Relaxed structures from a DFT study of Ge on Ga's site in ZnInGaO4 (R3m); ordered model

They can include metastable forms, forms that only their symmetry keeps from distorting, and reference structures, such as a clean host or a free molecule. Many lattices were held, and may come from another functional.

A supercell with the defect (8 Ga, 1 Ge, 9 In, 36 O and 9 Zn atoms, charge +1), relaxed in r2SCAN:
63
Lattice="-4.9757 -8.6182 0 -9.9514 0 0 3.3171 -3.8303 -8.603" pbc="T T T"
O -8.292 -10.532 -8.049
O -4.963 -10.526 -8.024
O -1.67 -10.525 -8.031
O -6.622 -7.651 -8.024
O -3.315 -7.659 -7.973
O -0.013 -7.653 -8.032
O -4.975 -4.8 -8.031
O -1.66 -4.801 -8.032
O 1.659 -4.786 -8.047
Ga -11.594 -10.535 -6.073
Ga -8.294 -10.534 -6.073
Ga -4.994 -10.537 -6.066
O -9.947 -9.58 -6.088
O -6.642 -9.581 -6.084
O -3.319 -9.503 -6.082
Ga -9.943 -7.675 -6.071
Ga -6.646 -7.676 -6.066
Ge -3.317 -7.661 -6.068
O -8.296 -6.707 -6.089
O -4.913 -6.743 -6.082
O -1.723 -6.741 -6.084
Ga -8.296 -4.79 -6.077
Ga -4.969 -4.773 -6.073
Ga -1.667 -4.774 -6.071
O -6.635 -3.832 -6.087
O -3.318 -3.825 -6.088
O -0.004 -3.832 -6.089
O -3.317 -7.661 -4.179
O -9.968 -7.652 -4.128
O -6.623 -7.652 -4.124
O -8.297 -4.791 -4.124
O -4.976 -4.806 -4.132
O -1.659 -4.807 -4.128
O -6.65 -1.906 -4.132
O -3.319 -1.916 -4.115
O 0.013 -1.91 -4.124
In -9.952 -9.574 -3.052
In -6.637 -3.832 -3.072
In -3.316 -3.832 -3.052
In -13.268 -9.586 -3.028
In -6.635 -9.576 -3.041
In -11.599 -6.697 -3.02
In -8.295 -6.7 -3.049
In -4.984 -6.697 -3.028
In -9.95 -3.834 -3.049
O -11.619 -8.615 -1.989
O -8.295 -8.611 -1.985
O -4.96 -8.609 -1.987
O -3.319 -5.755 -1.989
O -9.942 -5.74 -1.974
O -6.637 -5.732 -1.98
O -8.282 -2.882 -1.98
O -4.987 -2.879 -1.993
O -1.653 -2.878 -1.985
Zn -11.609 -8.615 -0.008
Zn -8.292 -8.615 -0.008
Zn -4.976 -8.617 -0.005
Zn -6.637 -5.758 -0.026
Zn -9.947 -5.741 -0.003
Zn -3.315 -5.744 -0.008
Zn -8.306 -2.866 -0.026
Zn -4.96 -2.862 -0.036
Zn -1.657 -2.871 -0.008

A supercell with the defect (24 Ga, 1 Ge, 25 In, 100 O and 25 Zn atoms, charge +1), relaxed in r2SCAN:
175
Lattice="-8.2929 -4.7879 8.603 0 9.5758 8.603 -8.2929 4.7879 -8.603" pbc="T T T"
Ga -9.95 3.831 -6.078
Ga -6.635 3.831 -6.078
O -8.293 4.788 -6.081
Ga -8.293 6.702 -6.078
O -9.954 3.829 -4.12
O -6.631 3.829 -4.12
O -8.293 6.706 -4.12
In -8.293 4.788 -3.071
In -13.27 1.914 -3.046
In -9.954 1.915 -3.05
In -6.632 1.915 -3.05
In -3.315 1.914 -3.046
In -11.611 4.786 -3.05
In -4.974 4.786 -3.05
In -9.95 7.663 -3.05
In -6.635 7.663 -3.05
In -8.293 10.536 -3.046
O -11.607 2.875 -1.978
O -8.293 2.882 -1.981
O -4.978 2.875 -1.978
O -9.943 5.741 -1.981
O -6.642 5.741 -1.981
O -8.293 8.615 -1.978
Zn -11.614 2.871 -0.01
Zn -8.293 2.856 -0.03
Zn -4.972 2.871 -0.01
Zn -9.965 5.754 -0.03
Zn -6.62 5.754 -0.03
Zn -8.293 8.623 -0.01
O -13.266 1.917 0.557
O -9.938 1.927 0.577
O -6.647 1.927 0.577
O -3.319 1.917 0.557
O -11.593 4.793 0.577
O -8.293 4.788 0.632
O -4.992 4.793 0.577
O -9.947 7.644 0.577
O -6.638 7.644 0.577
O -8.293 10.531 0.557
Ga -11.612 -0.958 2.528
Ga -8.293 -0.96 2.527
Ga -4.973 -0.958 2.528
O -13.27 -0.001 2.515
O -9.95 0.004 2.512
O -6.635 0.004 2.512
O -3.315 -0.001 2.515
Ga -13.281 1.908 2.528
Ga -9.972 1.911 2.535
Ga -6.613 1.911 2.535
Ga -3.305 1.908 2.528
O -14.929 2.872 2.515
O -11.62 2.867 2.52
O -8.293 2.948 2.523
O -4.965 2.867 2.52
O -1.656 2.872 2.515
Ga -14.929 4.787 2.528
Ga -11.624 4.772 2.535
Ge -8.293 4.788 2.538
Ga -4.961 4.772 2.535
Ga -1.657 4.787 2.528
O -13.264 5.745 2.513
O -9.886 5.708 2.523
O -6.699 5.708 2.523
O -3.321 5.745 2.513
Ga -13.27 7.662 2.527
Ga -9.944 7.681 2.535
Ga -6.641 7.681 2.535
Ga -3.315 7.662 2.527
O -11.607 8.615 2.512
O -8.293 8.63 2.52
O -4.978 8.615 2.513
Ga -11.609 10.536 2.528
Ga -8.293 10.548 2.528
Ga -4.976 10.536 2.528
O -9.952 11.493 2.515
O -6.633 11.493 2.515
O -8.293 4.788 4.425
O -11.609 -0.957 4.482
O -8.293 -0.957 4.48
O -4.977 -0.957 4.482
O -13.269 1.915 4.486
O -9.937 1.924 4.476
O -6.648 1.924 4.476
O -3.316 1.915 4.486
O -14.926 4.789 4.482
O -11.595 4.796 4.476
O -4.99 4.796 4.476
O -1.659 4.789 4.482
O -9.951 7.644 4.476
O -6.634 7.644 4.476
O -13.268 7.66 4.48
O -3.317 7.66 4.48
O -11.61 10.532 4.482
O -8.293 10.535 4.486
O -4.975 10.532 4.482
In -8.293 -2.875 5.554
In -9.951 -0.007 5.557
In -6.635 -0.007 5.557
In -11.611 2.872 5.556
In -8.293 2.858 5.581
In -4.974 2.872 5.556
In -13.274 5.749 5.557
In -3.311 5.749 5.557
In -9.964 5.753 5.581
In -6.622 5.753 5.581
In -14.929 8.62 5.554
In -11.616 8.621 5.557
In -8.293 8.62 5.556
In -4.97 8.621 5.557
In -1.656 8.62 5.554
O -9.951 -1.917 6.619
O -6.634 -1.917 6.619
O -8.293 0.949 6.623
O -11.608 0.96 6.619
O -4.978 0.96 6.619
O -13.265 3.831 6.619
O -9.94 3.837 6.61
O -6.645 3.837 6.61
O -3.32 3.831 6.619
O -14.929 6.704 6.619
O -11.617 6.707 6.623
O -8.293 6.691 6.61
O -4.968 6.707 6.623
O -1.657 6.704 6.619
O -13.27 9.577 6.619
O -9.95 9.573 6.619
O -6.635 9.573 6.619
O -3.315 9.577 6.619
Zn -9.949 -1.918 8.591
Zn -6.636 -1.918 8.591
Zn -11.608 0.957 8.594
Zn -8.293 0.951 8.601
Zn -4.977 0.957 8.594
Zn -13.269 3.832 8.594
Zn -9.952 3.83 8.599
Zn -6.634 3.83 8.599
Zn -3.317 3.832 8.594
Zn -14.929 6.706 8.591
Zn -11.616 6.707 8.601
Zn -8.293 6.704 8.599
Zn -4.969 6.707 8.601
Zn -1.657 6.706 8.591
Zn -13.272 9.576 8.591
Zn -9.953 9.575 8.594
Zn -6.632 9.575 8.594
Zn -3.313 9.576 8.591
O -8.293 -2.875 9.159
O -9.957 -0.003 9.16
O -6.628 -0.003 9.16
O -11.613 2.871 9.156
O -8.293 2.87 9.151
O -4.972 2.871 9.156
O -13.274 5.742 9.16
O -9.954 5.747 9.151
O -6.632 5.747 9.151
O -3.311 5.742 9.16
O -14.929 8.619 9.159
O -11.61 8.625 9.16
O -8.293 8.622 9.156
O -4.976 8.625 9.16
O -1.656 8.619 9.159
O -8.293 0.957 11.109
Ga -8.293 2.872 11.128
O -9.951 3.83 11.106
O -6.634 3.83 11.106
Ga -9.952 5.746 11.128
Ga -6.634 5.746 11.128
O -11.611 6.704 11.109
O -8.293 6.703 11.106
O -4.974 6.704 11.109
O -8.293 2.872 13.081
O -9.952 5.746 13.081
O -6.633 5.746 13.081
O -8.293 4.788 15.219
Zn -8.293 4.788 17.19

A supercell with the defect (8 Ga, 1 Ge, 9 In, 36 O and 9 Zn atoms, charge +1), relaxed in HSE06:
63
Lattice="-4.9688 -8.6062 0 -9.9376 0 0 3.3125 -3.825 -8.6122" pbc="T T T"
O -8.28 -10.517 -8.051
O -4.956 -10.511 -8.023
O -1.666 -10.51 -8.03
O -6.613 -7.641 -8.023
O -3.311 -7.648 -7.971
O -0.011 -7.643 -8.032
O -4.967 -4.792 -8.03
O -1.657 -4.793 -8.032
O 1.658 -4.779 -8.048
Ga -11.574 -10.521 -6.075
Ga -8.282 -10.519 -6.076
Ga -4.99 -10.523 -6.069
O -9.931 -9.568 -6.087
O -6.634 -9.568 -6.082
O -3.314 -9.487 -6.082
Ga -9.927 -7.667 -6.074
Ga -6.638 -7.667 -6.069
Ge -3.312 -7.65 -6.071
O -8.284 -6.698 -6.087
O -4.903 -6.734 -6.081
O -1.723 -6.733 -6.084
Ga -8.283 -4.783 -6.08
Ga -4.96 -4.764 -6.075
Ga -1.665 -4.765 -6.073
O -6.625 -3.826 -6.087
O -3.313 -3.818 -6.087
O -0.004 -3.827 -6.087
O -3.311 -7.65 -4.185
O -9.952 -7.641 -4.131
O -6.613 -7.641 -4.127
O -8.283 -4.783 -4.125
O -4.968 -4.798 -4.134
O -1.656 -4.799 -4.132
O -6.639 -1.904 -4.134
O -3.314 -1.913 -4.116
O 0.014 -1.907 -4.127
In -9.937 -9.56 -3.061
In -6.624 -9.562 -3.05
In -8.282 -6.69 -3.059
In -9.935 -3.828 -3.058
In -6.627 -3.826 -3.078
In -3.31 -3.826 -3.061
In -13.248 -9.573 -3.039
In -11.581 -6.687 -3.033
In -4.977 -6.688 -3.039
O -11.602 -8.602 -2.005
O -8.281 -8.598 -1.999
O -4.951 -8.596 -2.002
O -9.928 -5.732 -1.99
O -6.625 -5.724 -1.993
O -3.312 -5.747 -2.005
O -8.27 -2.876 -1.992
O -4.978 -2.874 -2.004
O -1.649 -2.873 -1.999
Zn -11.592 -8.603 -0.015
Zn -8.279 -8.603 -0.014
Zn -4.968 -8.605 -0.01
Zn -6.627 -5.751 -0.03
Zn -9.933 -5.734 -0.01
Zn -3.31 -5.736 -0.015
Zn -8.295 -2.861 -0.03
Zn -4.953 -2.859 -0.038
Zn -1.654 -2.867 -0.013

A supercell with the defect (8 Ga, 1 Ge, 9 In, 36 O and 9 Zn atoms, charge +1), relaxed in PBEsol:
63
Lattice="-4.9748 -8.6167 0 -9.9497 0 0 3.3166 -3.8296 -8.5971" pbc="T T T"
O -8.29 -10.529 -8.047
O -4.963 -10.524 -8.022
O -1.667 -10.523 -8.029
O -6.622 -7.651 -8.022
O -3.315 -7.657 -7.981
O -0.01 -7.653 -8.03
O -4.973 -4.796 -8.029
O -1.659 -4.797 -8.03
O 1.66 -4.785 -8.044
Ga -11.588 -10.535 -6.068
Ga -8.291 -10.532 -6.069
Ga -4.995 -10.537 -6.062
O -9.943 -9.579 -6.085
O -6.641 -9.58 -6.081
O -3.318 -9.514 -6.08
Ga -9.937 -7.675 -6.067
Ga -6.647 -7.676 -6.062
Ge -3.316 -7.66 -6.066
O -8.294 -6.706 -6.086
O -4.922 -6.735 -6.08
O -1.712 -6.734 -6.083
Ga -8.293 -4.789 -6.073
Ga -4.967 -4.769 -6.068
Ga -1.665 -4.77 -6.067
O -6.633 -3.831 -6.084
O -3.317 -3.823 -6.085
O -0.003 -3.832 -6.086
O -3.315 -7.659 -4.167
O -9.964 -7.651 -4.123
O -6.621 -7.652 -4.119
O -8.294 -4.789 -4.119
O -4.973 -4.804 -4.126
O -1.658 -4.804 -4.123
O -6.646 -1.906 -4.127
O -3.317 -1.916 -4.11
O 0.013 -1.909 -4.119
In -6.635 -3.831 -3.067
In -13.265 -9.585 -3.024
In -9.949 -9.572 -3.048
In -6.633 -9.574 -3.038
In -11.595 -6.695 -3.017
In -8.293 -6.699 -3.047
In -4.983 -6.695 -3.024
In -9.948 -3.832 -3.047
In -3.314 -3.831 -3.048
O -11.615 -8.613 -1.987
O -8.292 -8.609 -1.983
O -4.959 -8.608 -1.984
O -3.317 -5.753 -1.987
O -9.939 -5.739 -1.973
O -6.635 -5.731 -1.978
O -8.28 -2.881 -1.978
O -4.984 -2.878 -1.99
O -1.652 -2.877 -1.983
Zn -11.606 -8.612 -0.009
Zn -8.289 -8.613 -0.009
Zn -4.974 -8.615 -0.005
Zn -6.635 -5.761 -0.026
Zn -9.945 -5.74 -0.004
Zn -3.313 -5.742 -0.009
Zn -8.308 -2.863 -0.026
Zn -4.956 -2.86 -0.036
Zn -1.656 -2.87 -0.009
